Relaxed structures: Ca2CuO3

In Ca2CuO3, one Ca atom in 10 was replaced by Sr, Y or Bi. All runs used one cell of 30 atoms, in which the atoms and the lattice relaxed.

Ca2CuO3 (Immm), relaxed in r2SCAN+SOC:
{"group": "Immm", "cell": {"a": 3.248, "b": 3.786, "c": 12.093}, "sites": [["Ca", "4i", 0, 0, 0.3509], ["Cu", "2a", 0, 0, 0], ["O", "2d", 0, 0.5, 0], ["O", "4i", 0, 0, 0.1601]]}

Sr substituting for Ca in Ca2CuO3 (Immm), 1 in 10, relaxed in r2SCAN:
30
Lattice="-6.5529 3.8009 0 -4.9144 -1.8999 -6.074 -4.9144 -1.8999 6.074" pbc="T T T"
Ca -9.833 0.012 -4.265
Ca -6.553 0 -4.259
O -11.472 1.888 -4.132
O -6.553 0 -1.955
O -13.144 0.044 -1.946
O -9.78 0.046 -1.935
O -3.326 -0.045 -1.935
Ca -8.163 -1.9 -1.812
Ca -4.907 -1.894 -1.809
Ca -8.198 1.895 -1.809
O -9.755 -1.902 0.031
O -6.531 -1.894 -0.005
Cu -16.354 -0.009 0.002
Cu -13.133 0.011 0.002
Cu -9.79 0.005 0.012
Cu -6.553 0 -0.025
Cu -3.315 -0.004 0.012
O -9.829 1.901 0.021
O -6.574 1.895 -0.005
O -3.351 1.903 0.031
Ca -8.187 -1.911 1.809
Ca -11.457 1.879 1.801
Ca -8.201 1.923 1.801
O -13.101 0.014 1.942
O -9.822 -0.003 1.948
O -6.553 0 1.876
O -3.283 0.004 1.948
O -11.428 1.858 4.128
Ca -9.856 0.001 4.262
Sr -6.553 0 4.266

Sr substituting for Ca in Ca2CuO3 (Immm), 1 in 10, relaxed in PBEsol:
30
Lattice="-6.5208 3.7914 0 -4.8902 -1.8951 -6.0257 -4.8902 -1.8951 6.0257" pbc="T T T"
Ca -9.785 0.011 -4.232
Ca -6.52 0 -4.226
O -11.415 1.884 -4.095
O -13.079 0.043 -1.934
O -9.733 0.045 -1.924
O -6.52 0 -1.945
O -3.308 -0.044 -1.924
Ca -8.123 -1.895 -1.797
Ca -4.883 -1.89 -1.793
Ca -8.158 1.891 -1.793
O -9.708 -1.897 0.032
O -6.5 -1.89 -0.004
Cu -16.273 -0.008 0.001
Cu -13.069 0.01 0.001
Cu -9.743 0.004 0.011
Cu -6.52 0 -0.026
Cu -3.298 -0.003 0.011
O -9.781 1.896 0.02
O -6.541 1.891 -0.004
O -3.333 1.898 0.032
Ca -8.146 -1.905 1.794
Ca -11.401 1.873 1.786
Ca -8.16 1.919 1.786
O -13.037 0.014 1.93
O -9.775 -0.002 1.936
O -6.52 0 1.867
O -3.266 0.003 1.936
O -11.373 1.854 4.092
Ca -9.808 0.001 4.229
Sr -6.52 0 4.234

Y substituting for Ca in Ca2CuO3 (Immm), 1 in 10, relaxed in r2SCAN:
30
Lattice="-6.468 3.7846 0 -4.8538 -1.8972 -6.0901 -4.8538 -1.8972 6.0901" pbc="T T T"
Cu -4.865 -1.901 -6.075
Ca -9.693 0.006 -4.291
Ca -6.47 -0.004 -4.26
O -4.843 -1.885 -4.11
O -12.886 -0.066 -1.972
O -9.767 -0.079 -1.977
O -6.47 -0.004 -1.967
O -3.174 0.071 -1.977
Ca -8.058 -1.894 -1.818
Ca -4.856 -1.89 -1.813
Ca -8.084 1.882 -1.813
O -12.882 -1.901 -0.027
O -9.766 -1.901 -0.027
O -6.489 -1.897 0.003
Cu -12.929 -0.004 0.015
Cu -9.723 -0.003 0.003
Cu -6.47 -0.004 0.015
Cu -3.217 -0.005 0.003
O -9.704 1.888 -0.036
O -6.452 1.889 0.003
Ca -8.102 -1.911 1.799
Ca -11.318 1.878 1.796
Ca -8.091 1.899 1.796
O -12.952 -0.02 1.981
O -9.708 0.001 1.97
O -6.47 -0.004 2.047
O -3.232 -0.009 1.97
O -4.908 -1.839 4.118
Ca -9.736 -0.011 4.272
Y -6.47 -0.004 4.281

Y substituting for Ca in Ca2CuO3 (Immm), 1 in 10, relaxed in PBEsol:
30
Lattice="-6.4371 3.7779 0 -4.8308 -1.894 -6.0362 -4.8308 -1.894 6.0362" pbc="T T T"
Ca -9.647 0.007 -4.255
Ca -6.439 -0.004 -4.223
O -4.819 -1.881 -4.071
O -12.824 -0.067 -1.957
O -9.722 -0.081 -1.963
O -3.157 0.073 -1.963
O -6.439 -0.004 -1.948
Ca -8.022 -1.89 -1.799
Ca -4.834 -1.889 -1.795
Ca -8.045 1.881 -1.795
O -12.822 -1.898 -0.027
O -9.719 -1.898 -0.027
O -6.457 -1.894 0.003
Cu -12.864 -0.005 0.013
Cu -9.681 -0.003 0.003
Cu -6.439 -0.004 0.017
Cu -3.198 -0.005 0.003
Cu -0.015 -0.003 0.013
O -9.658 1.885 -0.036
O -6.422 1.886 0.003
Ca -8.063 -1.909 1.782
Ca -11.263 1.875 1.778
Ca -8.053 1.895 1.778
O -12.89 -0.021 1.965
O -9.663 0.001 1.956
O -6.439 -0.004 2.026
O -3.216 -0.009 1.956
O -4.886 -1.835 4.08
Ca -9.687 -0.013 4.237
Y -6.439 -0.004 4.246

Bi substituting for Ca in Ca2CuO3 (Immm), 1 in 10, relaxed in r2SCAN:
30
Lattice="-6.5182 3.7927 0 -4.8896 -1.8979 -6.1212 -4.8896 -1.8979 6.1212" pbc="T T T"
Cu -11.384 1.885 -6.099
Ca -9.78 0.019 -4.309
Ca -6.519 -0.001 -4.298
O -11.402 1.885 -4.129
O -13.029 -0.02 -1.98
O -9.782 -0.029 -1.974
O -6.519 -0.001 -2.008
O -3.256 0.027 -1.974
Ca -8.114 -1.888 -1.828
Ca -4.893 -1.888 -1.819
Ca -8.145 1.885 -1.819
O -9.713 -1.904 0.03
O -6.501 -1.889 -0.004
Cu -13.061 0.007 0.022
Cu -9.747 0 0.017
Cu -6.519 -0.001 -0.025
Cu -3.29 -0.002 0.017
O -9.778 1.895 -0.023
O -6.537 1.886 -0.004
O -3.325 1.901 0.03
Ca -8.147 -1.919 1.812
Ca -11.39 1.865 1.795
Ca -8.166 1.925 1.795
O -13.043 0.007 1.992
O -9.772 0.01 1.981
O -6.519 -0.001 2.012
O -3.266 -0.013 1.981
O -4.898 -1.881 4.142
Ca -9.814 -0.013 4.293
Bi -6.519 -0.001 4.256

Bi substituting for Ca in Ca2CuO3 (Immm), 1 in 10, relaxed in PBEsol:
30
Lattice="-6.4844 3.789 0 -4.8642 -1.8961 -6.0688 -4.8642 -1.8961 6.0688" pbc="T T T"
Cu -11.326 1.882 -6.048
Ca -9.73 0.018 -4.274
Ca -6.485 -0.001 -4.258
O -11.343 1.884 -4.092
O -12.964 -0.015 -1.963
O -9.728 -0.023 -1.958
O -6.485 -0.001 -1.987
O -3.242 0.021 -1.958
Ca -8.075 -1.885 -1.811
Ca -4.868 -1.889 -1.802
Ca -8.102 1.886 -1.802
O -9.676 -1.901 0.026
O -6.473 -1.888 -0.006
Cu -12.993 0.008 0.021
Cu -9.7 0.002 0.018
Cu -6.485 -0.001 -0.027
Cu -3.27 -0.004 0.018
O -9.727 1.893 -0.02
O -6.497 1.885 -0.006
O -3.294 1.899 0.026
Ca -8.104 -1.916 1.795
Ca -11.333 1.866 1.779
Ca -8.122 1.921 1.779
O -12.976 0.007 1.977
O -9.721 0.008 1.968
O -6.485 -0.001 1.97
O -3.249 -0.011 1.968
O -4.87 -1.884 4.106
Bi -6.485 -0.001 4.233
Ca -9.76 -0.014 4.257

Bi substituting for Ca in Ca2CuO3 (Immm), 1 in 10, relaxed in r2SCAN+SOC:
30
Lattice="-6.5235 3.7907 0 -4.8936 -1.897 -6.1226 -4.8936 -1.897 6.1226" pbc="T T T"
Cu -11.389 1.884 -6.1
Ca -9.791 0.02 -4.307
Ca -6.524 -0.001 -4.304
O -11.412 1.883 -4.131
O -13.044 -0.016 -1.979
O -9.784 -0.026 -1.972
O -6.524 -0.001 -2.016
O -3.264 0.023 -1.972
Ca -8.121 -1.885 -1.829
Ca -4.898 -1.887 -1.819
Ca -8.15 1.884 -1.819
O -9.704 -1.904 0.036
O -6.501 -1.886 -0.004
Cu -13.077 0.007 0.023
Cu -9.749 -0.002 0.017
Cu -6.524 -0.001 -0.029
Cu -3.299 0 0.017
O -9.786 1.894 -0.023
O -6.547 1.884 -0.004
O -3.345 1.902 0.036
Ca -8.151 -1.919 1.816
Ca -11.397 1.862 1.795
Ca -8.175 1.926 1.795
O -13.054 0.008 1.992
O -9.778 0.01 1.979
O -6.524 -0.001 2.017
O -3.271 -0.013 1.979
O -4.898 -1.883 4.144
Bi -6.524 -0.001 4.248
Ca -9.821 -0.015 4.293
